Cubic TlFeSiO4 from first principles

The starting structure is that of NaAlSiO4 (P213), with Al replaced by Fe, and Na replaced by Tl.

VASP relaxed the atoms and the lattice in PBE+U, with PBE PAW potentials (O, Si, Fe_pv, Tl_d), a 520 eV cutoff, Gaussian smearing of 0.05 eV, U = 5.3 eV on Fe d and 3×3×3 k-points along the computed cell's own vectors. r2SCAN was run once at that geometry, with no U, from the same starting spins. The spins are collinear and spin–orbit coupling is left out, so no moment has an orbital part. An atom's moment is the part within a sphere round it, so the atoms' moments needn't add up to the cell's. In a test, such moments on V to Ni lay typically 0.2 to 0.4 μB from measured ordered moments. In a test, a search of spin orders like the one below ended with antiparallel spins for three in four known antiferromagnets, and with parallel ones for seven in eight ferromagnets.

Computing times, on virtual CPUs of a shared Intel Xeon server
Method | k-points | Work | Runs | Total CPU time
PBE+U (VASP) | 3×3×3 | 1 cell of 28 atoms, relaxed | 6 | 1.8 h
r2SCAN (VASP) | 3×3×3 | 1 cell of 28 atoms, fixed geometry | 1 | 43 min
A total includes any relaxation, mostly from another method's geometry, and further runs for band edges, spin states, other properties or references, whose cells and meshes can differ.

A machine-learned potential finds that the relaxed structure, once disturbed, distorts and gains about 7 meV per atom or more. The PBE+U formation energy is against the pure elements, each relaxed by the same method but with no U on Fe. It includes the fitted corrections of Wang et al. (2021) that the Materials Project uses: −0.687 eV for each O and −2.256 eV for each Fe. In a test on known compounds, such values lay typically 0.05 eV per atom from measured enthalpies, and over 0.18 in one case of ten. It doesn't show whether the crystal is stable against other compounds.

Property | Method and value
Net spin moment of the 28-atom cell | PBE+U gives 0.00 μB, r2SCAN gives 0.00 μB
Formation energy | PBE+U gives −2.215 eV/atom
Volume | PBE+U gives 18.18 Å³ per atom

In PBE+U the state given has antiparallel spins that cancel, and a gap at the computed k-points. Its spins started with sizes of 5 μB on Fe. The crystal was first relaxed from a start with parallel spins, and two other patterns of signs were then tried at that geometry. The lower lay 11 meV per atom of Fe below the first state, so it was relaxed in its turn and is the one given. The first had parallel spins, with a net moment of 20.00 μB for this cell. An order that wasn't tried may lie lower. The relaxation kept the symmetry of the atoms and their starting spins. Any distortions of under 0.02 Å were then averaged out.

The crystal is cubic (P213). Its 28-atom cell in POSCAR format:
TlFeSiO4
1.0
7.9839 0 0
0 7.9839 0
0 0 7.9839
O Si Fe Tl
16 4 4 4
Direct
0.8762 0.3587 0.568
0.3762 0.1413 0.432
0.1238 0.8587 0.932
0.1413 0.432 0.3762
0.932 0.1238 0.8587
0.432 0.3762 0.1413
0.3587 0.568 0.8762
0.568 0.8762 0.3587
0.8587 0.932 0.1238
0.6413 0.068 0.6238
0.068 0.6238 0.6413
0.6238 0.6413 0.068
0.1295 0.1295 0.1295
0.3705 0.8705 0.6295
0.6295 0.3705 0.8705
0.8705 0.6295 0.3705
0.9886 0.5114 0.4886
0.5114 0.4886 0.9886
0.4886 0.9886 0.5114
0.0114 0.0114 0.0114
0.7359 0.7641 0.2359
0.7641 0.2359 0.7359
0.2359 0.7359 0.7641
0.2641 0.2641 0.2641
0.2388 0.2612 0.7388
0.2612 0.7388 0.2388
0.7388 0.2388 0.2612
0.7612 0.7612 0.7612

Spin moments in μB, in the same order of atoms:
PBE+U: 0.11 −0.11 −0.11 −0.11 0.11 −0.11 −0.11 0.11 0.11 0.11 −0.11 0.11 −0.12 −0.12 0.12 0.12 0.00 0.00 0.00 0.00 4.27 4.27 −4.27 −4.27 0.00 0.00 0.00 0.00
r2SCAN: 0.15 −0.15 −0.15 −0.14 0.15 −0.15 −0.14 0.15 0.14 0.14 −0.15 0.15 −0.16 −0.16 0.16 0.16 0.00 0.00 0.00 0.00 4.08 4.08 −4.08 −4.08 0.00 0.00 0.00 0.00